Relaxed structures: SnI2

Sheets with different numbers of layers were taken from layered SnI2, stacked as in the bulk. Each sheet stands free in vacuum, and its atoms and in-plane lattice relaxed.

SnI2 (C2/m), relaxed in r2SCAN+rVV10:
{"group": "C2/m", "cell": {"a": 14.231, "b": 4.447, "c": 10.918, "beta": 92.15}, "sites": [["I", "4i", 0.0786, 0, 0.7306], ["I", "4i", 0.1397, 0.5, 0.439], ["I", "4i", 0.1472, 0.5, 0.0774], ["Sn", "2a", 0, 0, 0], ["Sn", "4i", 0.2329, 0.5, 0.6921]]}

SnI2 (C2/m), relaxed in rVV10:
{"group": "C2/m", "cell": {"a": 14.324, "b": 4.506, "c": 10.979, "beta": 92.61}, "sites": [["I", "4i", 0.0754, 0, 0.7276], ["I", "4i", 0.1376, 0.5, 0.4358], ["I", "4i", 0.1506, 0.5, 0.0752], ["Sn", "2a", 0, 0, 0], ["Sn", "4i", 0.2333, 0.5, 0.6942]]}

A sheet of SnI2 (C2/m), 1 layer, relaxed in r2SCAN+rVV10:
9
Lattice="4.474 0 0 -2.237 11.6233 0 0 0 17.4207" pbc="T T F"
I 2.237 1.292 6.845
I 0 5.166 6.845
I 2.237 9.04 6.845
Sn 0 0 8.71
Sn 2.237 3.874 8.71
Sn 0 7.749 8.71
I 0 2.583 10.575
I 2.237 6.457 10.575
I 0 10.332 10.575

A sheet of SnI2 (C2/m), 1 layer, relaxed in rVV10:
9
Lattice="4.5214 0 0 -2.2607 11.747 0 0 0 17.4207" pbc="T T F"
I 2.261 1.305 6.802
I 0 5.221 6.802
I 2.261 9.136 6.802
Sn 0 0 8.71
Sn 2.261 3.916 8.71
Sn 0 7.831 8.71
I 0 2.611 10.619
I 2.261 6.526 10.619
I 0 10.442 10.619

A sheet of SnI2 (C2/m), 2 layers, relaxed in r2SCAN+rVV10:
18
Lattice="4.475 0 0 -2.2375 11.6164 0 0 0 23.2902" pbc="T T F"
I 2.238 1.439 6.256
I 0 5.311 6.256
I 2.238 9.183 6.256
Sn 0 0.148 8.119
Sn 2.238 4.02 8.119
Sn 0 7.893 8.119
I 0 2.732 9.984
I 2.238 6.604 9.984
I 0 10.476 9.984
I 2.238 1.452 13.306
I 0 5.324 13.306
I 2.238 9.196 13.306
Sn 0 0.163 15.171
Sn 2.238 4.035 15.171
Sn 0 7.907 15.171
I 0 2.745 17.034
I 2.238 6.617 17.034
I 0 10.489 17.034

A sheet of SnI2 (C2/m), 2 layers, relaxed in rVV10:
18
Lattice="4.5262 0 0 -2.2631 11.7651 0 0 0 23.2902" pbc="T T F"
I 2.263 1.474 6.252
I 0 5.396 6.252
I 2.263 9.318 6.252
Sn 0 0.167 8.156
Sn 2.263 4.089 8.156
Sn 0 8.011 8.156
I 0 2.78 10.06
I 2.263 6.701 10.06
I 0 10.623 10.06
I 2.263 1.458 13.23
I 0 5.379 13.23
I 2.263 9.301 13.23
Sn 0 0.148 15.135
Sn 2.263 4.07 15.135
Sn 0 7.991 15.134
I 0 2.763 17.038
I 2.263 6.684 17.038
I 0 10.606 17.038
